Relaxed structures: Ba2BiSbO6

In Ba2BiSbO6, one Ba atom in 8 was replaced by Sr or Y. All runs used one cell of 40 atoms, in which the atoms and the lattice relaxed.

Sr substituting for Ba in Ba2BiSbO6 (R-3), 1 in 8, relaxed in r2SCAN:
{"group": "R3", "cell": {"a": 12.147, "c": 14.664}, "sites": [["Ba", "3a", 0, 0, 0.2517], ["Ba", "9b", 0.0008, 0.4992, 0.7487], ["Ba", "9b", 0.166, 0.3337, 0.5842], ["Bi", "3a", 0, 0, 0.9978], ["Bi", "9b", 0.1674, 0.8314, 0.334], ["O", "9b", 0.0097, 0.2793, 0.7559], ["O", "9b", 0.0137, 0.7929, 0.7539], ["O", "9b", 0.0512, 0.8982, 0.4245], ["O", "9b", 0.0633, 0.6815, 0.9092], ["O", "9b", 0.0634, 0.1771, 0.9114], ["O", "9b", 0.1138, 0.4316, 0.9115], ["O", "9b", 0.1509, 0.0503, 0.5829], ["O", "9b", 0.1862, 0.1175, 0.0862], ["Sb", "3a", 0, 0, 0.502], ["Sb", "9b", 0.0036, 0.5015, 0.4992], ["Sr", "3a", 0, 0, 0.7435]]}

Sr substituting for Ba in Ba2BiSbO6 (R-3), 1 in 8, relaxed in PBEsol:
{"group": "R3", "cell": {"a": 12.125, "c": 14.568}, "sites": [["Ba", "3a", 0, 0, 0.2521], ["Ba", "9b", 0.0016, 0.4997, 0.7482], ["Ba", "9b", 0.1664, 0.3341, 0.5846], ["Bi", "3a", 0, 0, 0.9981], ["Bi", "9b", 0.1668, 0.8318, 0.3338], ["O", "9b", 0.0091, 0.2834, 0.7564], ["O", "9b", 0.0147, 0.7971, 0.7533], ["O", "9b", 0.0468, 0.8938, 0.4229], ["O", "9b", 0.0598, 0.6799, 0.9094], ["O", "9b", 0.0616, 0.1802, 0.9146], ["O", "9b", 0.1184, 0.4372, 0.9124], ["O", "9b", 0.1504, 0.0458, 0.5833], ["O", "9b", 0.1854, 0.12, 0.0853], ["Sb", "3a", 0, 0, 0.5012], ["Sb", "9b", 0.0029, 0.501, 0.4994], ["Sr", "3a", 0, 0, 0.7385]]}

Sr substituting for Ba in Ba2BiSbO6 (R-3), 1 in 8, relaxed in HSE06:
{"group": "R3", "cell": {"a": 12.119, "c": 14.642}, "sites": [["Ba", "3a", 0, 0, 0.2522], ["Ba", "9b", 0.001, 0.4993, 0.7484], ["Ba", "9b", 0.1662, 0.3339, 0.5843], ["Bi", "3a", 0, 0, 0.9973], ["Bi", "9b", 0.1679, 0.8313, 0.3341], ["O", "9b", 0.0096, 0.2796, 0.7561], ["O", "9b", 0.0138, 0.7935, 0.7539], ["O", "9b", 0.0501, 0.8973, 0.4248], ["O", "9b", 0.0625, 0.6817, 0.909], ["O", "9b", 0.063, 0.1772, 0.9115], ["O", "9b", 0.1146, 0.432, 0.9114], ["O", "9b", 0.1507, 0.0492, 0.5831], ["O", "9b", 0.1868, 0.1184, 0.0861], ["Sb", "3a", 0, 0, 0.502], ["Sb", "9b", 0.0037, 0.5017, 0.4992], ["Sr", "3a", 0, 0, 0.7426]]}

Y substituting for Ba in Ba2BiSbO6 (R-3), 1 in 8, relaxed in r2SCAN:
{"group": "R3", "cell": {"a": 12.167, "c": 14.76}, "sites": [["Ba", "3a", 0, 0, 0.2508], ["Ba", "9b", 0.0071, 0.5032, 0.7486], ["Ba", "9b", 0.1669, 0.8326, 0.5837], ["Bi", "3a", 0, 0, 0.9959], ["Bi", "9b", 0.1664, 0.334, 0.3343], ["O", "9b", 0.0225, 0.8276, 0.7524], ["O", "9b", 0.0458, 0.8906, 0.424], ["O", "9b", 0.0548, 0.3837, 0.4305], ["O", "9b", 0.0595, 0.6821, 0.9], ["O", "9b", 0.0626, 0.182, 0.921], ["O", "9b", 0.1146, 0.435, 0.9135], ["O", "9b", 0.1453, 0.0427, 0.5912], ["O", "9b", 0.1969, 0.1176, 0.0821], ["Sb", "3a", 0, 0, 0.4986], ["Sb", "9b", 0.0096, 0.4999, 0.499], ["Y", "3a", 0, 0, 0.7142]]}

Y substituting for Ba in Ba2BiSbO6 (R-3), 1 in 8, relaxed in PBEsol:
{"group": "R3", "cell": {"a": 12.126, "c": 14.691}, "sites": [["Ba", "3a", 0, 0, 0.2524], ["Ba", "9b", 0.0077, 0.5028, 0.7486], ["Ba", "9b", 0.1672, 0.3351, 0.5836], ["Bi", "3a", 0, 0, 0.9972], ["Bi", "9b", 0.1664, 0.8324, 0.3339], ["O", "9b", 0.0217, 0.8281, 0.7517], ["O", "9b", 0.0424, 0.8866, 0.4225], ["O", "9b", 0.0526, 0.3814, 0.4312], ["O", "9b", 0.0559, 0.6788, 0.9], ["O", "9b", 0.0625, 0.184, 0.9229], ["O", "9b", 0.1184, 0.4391, 0.914], ["O", "9b", 0.1451, 0.0397, 0.5914], ["O", "9b", 0.1954, 0.119, 0.081], ["Sb", "3a", 0, 0, 0.4977], ["Sb", "9b", 0.0086, 0.5, 0.4991], ["Y", "3a", 0, 0, 0.7129]]}
